Relaxed structures: Ta2O5

Films of Ta2O5 with (010) faces were cut to different thicknesses. Each has the bulk's composition, and bare surfaces. The in-plane lattice was held at the bulk's, and all atoms relaxed.

The (010) surface of Ta2O5 (Pmmn), 13.0 Å film, relaxed in PBEsol (VASP):
14
Lattice="3.8666 0 0 0 3.8452 0 0 0 24.3281" pbc="T T F"
O 1.934 0 6.661
O 0.001 1.923 6.675
Ta 0.002 0 7.03
O 0.002 0 8.91
Ta 0.011 0 10.813
O 1.937 0 10.845
O 0.001 1.923 11.332
O 3.865 0 12.996
O 1.929 1.923 13.483
Ta 3.856 1.923 13.516
O 3.865 1.923 15.418
Ta 3.865 1.923 17.298
O 3.866 0 17.653
O 1.932 1.923 17.668
